Relaxed structures: Pt7Ni4

Films of Pt7Ni4 with (100) faces were cut to different thicknesses. Each has the bulk's composition, and bare surfaces. Indices refer to the conventional cell of the ordered crystal (P-1). On the cubic axes of the simpler crystal in which Ni and Pt aren't told apart, (100) is of the type {753}. The in-plane lattice was held at the bulk's, and all atoms relaxed.

The (100) surface of Pt7Ni4 (P-1), 4.5 Å film, spin-polarized, relaxed in PBEsol:
11
Lattice="4.662 0.0019 0 -0.7662 7.0322 0 0 0 17.1142" pbc="T T F"
Pt -0.113 5.09 6.981
Pt 2.276 6.568 7.152
Pt 2.206 3.981 7.271
Ni 0.03 2.642 7.781
Ni 2.413 1.736 7.862
Pt 0.725 0.102 8.557
Ni 0.655 4.594 9.334
Ni 2.933 5.502 9.253
Pt 3.14 3.257 9.843
Pt 3.07 0.67 9.962
Pt 0.797 2.146 10.133

The (100) surface of Pt7Ni4 (P-1), 9.1 Å film, spin-polarized, relaxed in PBEsol:
22
Lattice="4.662 0.0019 0 -0.7662 7.0322 0 0 0 21.6585" pbc="T T F"
Pt 2.975 6.384 6.741
Pt 0.7 5.098 7.04
Pt 3.059 3.825 7.341
Ni 0.699 2.692 7.787
Ni 3.103 1.406 8.135
Pt 0.831 0.244 8.424
Ni 2.227 5.866 9.053
Ni -0.106 4.606 9.425
Pt 2.236 3.347 9.77
Pt -0.063 2.076 10.188
Pt 2.271 0.803 10.653
Pt 3.801 6.537 11.006
Pt 1.472 5.262 11.47
Pt 3.835 3.993 11.889
Ni 1.516 2.732 12.234
Ni 3.844 1.474 12.605
Pt 1.345 0.061 13.234
Ni 2.968 5.934 13.523
Ni 0.711 4.646 13.872
Pt 3.013 3.514 14.318
Pt 0.71 2.24 14.619
Pt 3.096 0.956 14.917

The (100) surface of Pt7Ni4 (P-1), 9.1 Å film, spin-polarized, relaxed in r2SCAN (doubtful):
22
Lattice="4.7042 0.0118 0 -0.7581 7.1272 0 0 0 21.6585" pbc="T T F"
Pt 3.02 6.55 6.736
Pt 0.733 5.261 7.011
Pt 3.139 3.953 7.346
Ni 0.737 2.836 7.745
Ni 3.117 1.493 8.109
Pt 0.86 0.37 8.357
Ni 2.256 5.952 9.005
Ni -0.069 4.657 9.393
Pt 2.266 3.366 9.787
Pt -0.053 2.087 10.222
Pt 2.296 0.818 10.684
Pt 3.846 6.636 10.974
Pt 1.491 5.355 11.437
Pt 3.876 4.088 11.872
Ni 1.507 2.785 12.265
Ni 3.887 1.502 12.654
Pt 0.578 7.072 13.302
Ni 3.025 5.96 13.55
Ni 0.7 4.605 13.914
Pt 3.004 3.501 14.312
Pt 0.705 2.181 14.647
Pt 3.122 0.903 14.923

The (100) surface of Pt7Ni4 (P-1), 13.6 Å film, spin-polarized, relaxed in PBEsol:
33
Lattice="4.662 0.0019 0 -0.7662 7.0322 0 0 0 26.2027" pbc="T T F"
Pt 2.968 6.38 6.732
Pt 0.695 5.097 7.035
Pt 3.052 3.826 7.341
Ni 0.683 2.69 7.8
Ni 3.086 1.4 8.124
Pt 0.808 0.234 8.429
Ni 2.226 5.864 9.049
Ni -0.111 4.603 9.419
Pt 2.228 3.347 9.769
Pt -0.073 2.075 10.2
Pt 2.273 0.803 10.622
Pt 3.794 6.529 11.018
Pt 1.472 5.247 11.487
Pt 3.832 3.98 11.899
Ni 1.483 2.746 12.269
Ni 3.79 1.478 12.691
Pt 1.45 0.204 13.101
Ni 3.007 5.964 13.511
Ni 0.652 4.694 13.934
Pt 2.965 3.462 14.304
Pt 0.662 2.193 14.716
Pt 3.003 0.912 15.185
Pt -0.138 6.637 15.58
Pt 2.207 5.365 16.003
Pt -0.094 4.093 16.433
Ni 2.246 2.837 16.784
Ni -0.092 1.576 17.153
Pt 2.093 0.173 17.774
Ni 3.71 6.042 18.079
Ni 1.452 4.75 18.402
Pt 3.745 3.615 18.862
Pt 1.44 2.343 19.168
Pt 3.829 1.062 19.471

The (100) surface of Pt7Ni4 (P-1), 13.6 Å film, spin-polarized, relaxed in r2SCAN (doubtful):
33
Lattice="4.7042 0.0118 0 -0.7581 7.1272 0 0 0 26.2027" pbc="T T F"
Pt 2.991 6.532 6.719
Pt 0.697 5.251 7.016
Pt 3.1 3.937 7.341
Ni 0.706 2.823 7.75
Ni 3.086 1.474 8.093
Pt 0.804 0.353 8.357
Ni 2.261 5.938 9.004
Ni -0.082 4.645 9.393
Pt 2.258 3.363 9.781
Pt -0.069 2.084 10.235
Pt 2.294 0.788 10.592
Pt 3.839 6.617 10.998
Pt 1.497 5.333 11.466
Pt 3.892 4.074 11.898
Ni 1.496 2.784 12.252
Ni 3.817 1.509 12.695
Pt 1.464 0.21 13.101
Ni 3.057 6.049 13.508
Ni 0.674 4.763 13.951
Pt 2.982 3.484 14.304
Pt 0.673 2.214 14.737
Pt 3.035 0.941 15.205
Pt -0.124 6.758 15.611
Pt 2.239 5.463 15.967
Pt -0.088 4.184 16.422
Ni 2.252 2.902 16.81
Ni -0.091 1.609 17.199
Pt 2.125 0.066 17.846
Ni 3.788 6.085 18.11
Ni 1.464 4.724 18.453
Pt 3.774 3.622 18.862
Pt 1.472 2.296 19.187
Pt 3.883 1.026 19.483
